Orthorhombic Mg3ZnTeSe3 from first principles

This crystal was modelled from Cd3ZnTe4 (Cmmm; itself made from CdTe by substitution) by replacing Cd by Mg, then replacing 75% of the Te by Se in an ordered pattern.

How was it computed?
VASP relaxed the cell in r2SCAN, with PBE PAW potentials (Mg, Zn, Se, Te), a 450 eV cutoff, Gaussian smearing of 0.1 eV. That geometry also served for the hybrid HSEsol (VASP).

Computing times, on virtual CPUs of a shared Intel Xeon server
Method | k-points | One run
r2SCAN (VASP) | 5×5×5 | 5 min on 8 CPUs
HSEsol (VASP) | 3×3×3 | 12 min on 8 CPUs
One run is the wall time to compute the 16-atom cell from scratch, at fixed geometry with those k-points, plus any analysis of its bands, orbitals and charges, which differs between methods.

A machine-learned potential finds that this structure, once disturbed, distorts and gains at least 25 meV per atom. Spin-orbit coupling is left out of the properties listed below, though the crystal holds Te.

Where are the atoms?
The crystal is orthorhombic (Imma). Its primitive cell in POSCAR format:
Mg3ZnTeSe3
1.0
-3.8992 5.661 3.9244
-3.8992 -5.661 -3.9244
-3.8992 -5.661 3.9244
Zn Mg Se Te
2 6 6 2
Direct
0.75 0.25 0.5
0.25 0.75 0.5
0.25 0.25 0.5
0.75 0.75 0.5
0.75 0.75 0
0.25 0.25 0
0.75 0.25 0
0.25 0.75 0
0 0.7569 0.2431
0.0092 0.25 0.2408
0.5092 0.75 0.2408
0.4908 0.25 0.7592
0.9908 0.75 0.7592
0.5 0.7431 0.7569
0.5 0.22 0.28
0 0.28 0.72

What is known of its stability?
At 0 K, the machine-learned potential PET-OMAD-S finds it unstable, with imaginary vibration at the zone centre (down to 65i cm⁻¹).

What does the calculation predict?
Property | r2SCAN | HSEsol
Band gap (eV) | 0.97 | 1.25
Formation energy (eV/atom) | −1.075 | n/a
Volume per atom (Å³) | 21.66 | n/a
Harmonic-mean electron mass (m_e) | 0.645 | n/a

In r2SCAN the gap is nearly direct in this ordered cell; the valence edge is mainly Se p and Te p; the conduction edge is mainly Zn s and Te p. PBEsol in the program VASP disagrees on the band gap, giving 0.58 eV.